Relaxed structures: Ir2Pb2O7

One point defect at a time was put into Ir2Pb2O7: O vacancy (4-fold site); Ir vacancy; Ir interstitial. The perfect cell has 44 atoms. Its lattice was held, and the atoms relaxed.

Ir2Pb2O7 (Fd-3m), relaxed in PBEsol (VASP):
{"group": "Fd-3m", "origin": 2, "cell": {"a": 10.268}, "sites": [["Ir", "16c", 0, 0, 0], ["O", "8b", 0.125, 0.125, 0.625], ["O", "48f", 0.0796, 0.375, 0.375], ["Pb", "16d", 0, 0, 0.5]]}

A neutral O vacancy (4-fold site) in Ir2Pb2O7 (Fd-3m), 44-atom cell, relaxed in PBEsol (VASP):
{"group": "P-4m2", "cell": {"a": 7.26, "c": 10.268}, "sites": [["Ir", "4j", 0, 0.2499, 0.876], ["Ir", "4k", 0.2507, 0.5, 0.6262], ["O", "1b", 0.5, 0.5, 0], ["O", "2e", 0, 0, 0.202], ["O", "2f", 0.5, 0.5, 0.2961], ["O", "2g", 0, 0.5, 0.2704], ["O", "2g", 0, 0.5, 0.5487], ["O", "2g", 0, 0.5, 0.9538], ["O", "4h", 0.2031, 0.2031, 0], ["O", "4i", 0.2986, 0.2986, 0.5], ["O", "8l", 0.204, 0.296, 0.7508], ["Pb", "4j", 0, 0.2427, 0.3822], ["Pb", "4k", 0.2482, 0.5, 0.1274]]}

A neutral Ir vacancy in Ir2Pb2O7 (Fd-3m), 44-atom cell, spin-polarized, relaxed in PBEsol (VASP):
{"group": "P2/m", "cell": {"a": 7.26, "b": 7.26, "c": 10.268, "beta": 90.0}, "sites": [["Ir", "1d", 0.5, 0, 0], ["Ir", "1f", 0, 0.5, 0.5], ["Ir", "1h", 0.5, 0.5, 0.5], ["Ir", "4o", 0.2455, 0.2528, 0.7505], ["O", "2m", 0.2382, 0, 0.6751], ["O", "2m", 0.2453, 0, 0.3752], ["O", "2m", 0.274, 0, 0.0941], ["O", "2n", 0.249, 0.5, 0.4227], ["O", "2n", 0.258, 0.5, 0.1206], ["O", "2n", 0.2651, 0.5, 0.8265], ["O", "4o", 0.0437, 0.2288, 0.8668], ["O", "4o", 0.051, 0.2935, 0.6194], ["O", "4o", 0.4406, 0.2101, 0.8821], ["O", "4o", 0.4545, 0.2946, 0.6257], ["Pb", "1b", 0, 0.5, 0], ["Pb", "1c", 0, 0, 0.5], ["Pb", "1e", 0.5, 0.5, 0], ["Pb", "1g", 0.5, 0, 0.5], ["Pb", "4o", 0.239, 0.2429, 0.2411]]}

A neutral Ir interstitial in Ir2Pb2O7 (Fd-3m), 44-atom cell, relaxed in PBEsol (VASP):
45
Lattice="0 -5.1338 -5.1338 0 -5.1338 5.1338 -10.2675 0 0" pbc="T T T"
O -10.258 -5.092 -5.084
O -7.214 -5.147 -5.109
Ir -3.722 -3.967 -3.88
Pb -1.277 -6.41 -3.838
Pb -9.077 -3.853 -3.722
O -5.062 -5.222 -3.086
O -2.519 -4.726 -2.554
O -9.88 -7.637 -2.49
O -7.697 -5.628 -2.534
O -0.495 -2.563 -2.532
O -10.258 -5.135 -2.035
Pb -6.467 -3.784 -1.372
Ir -6.393 -8.984 -1.27
Pb -1.281 -8.985 -1.256
Pb -3.824 -6.41 -1.326
Ir -1.297 -3.855 -1.26
Ir -8.996 -6.408 -1.211
Pb -9.003 -1.269 -1.214
O -2.614 -2.591 -0.498
O -7.728 -7.768 -0.366
O -4.825 -8.287 -0.225
O -5.038 -5.016 -0.133
O -2.096 -5.146 0.021
O -8.307 -4.997 0.004
O -0.095 -2.974 0.037
O -5.164 -2.1 -0.023
O -2.958 -0.086 -0.033
O -10.254 -7.238 0.063
O -2.484 -7.758 0.477
O -7.769 -2.529 0.533
Ir -6.222 -7.813 1.093
Pb -3.738 -3.81 1.22
Ir -1.287 -6.419 1.309
Pb -6.561 -5.434 1.32
Ir -9.129 -3.74 1.338
Ir -6.422 -1.299 1.287
O -0.081 -5.081 2.14
O -7.686 -7.48 2.394
O -4.661 -7.78 2.485
O -2.595 -5.605 2.546
O -5.604 -2.583 2.547
O -2.536 -2.58 2.569
O -7.898 -4.48 2.732
O -5.091 -5.066 3.01
Ir -3.873 -6.433 3.81
